Relaxed structures: LaRu3Ge2

In LaRu3Ge2, a fraction x of the Ge atoms was replaced by Si. Every composition used one cell of 12 atoms with 4 of these sites, and the atoms and the lattice relaxed.

LaRu3Ge2 (P6/mmm), relaxed in PBEsol (GPAW):
{"group": "P6/mmm", "cell": {"a": 5.617, "c": 3.767}, "sites": [["Ge", "2c", "1/3", "2/3", 0], ["La", "1a", 0, 0, 0], ["Ru", "3g", 0, 0.5, 0.5]]}
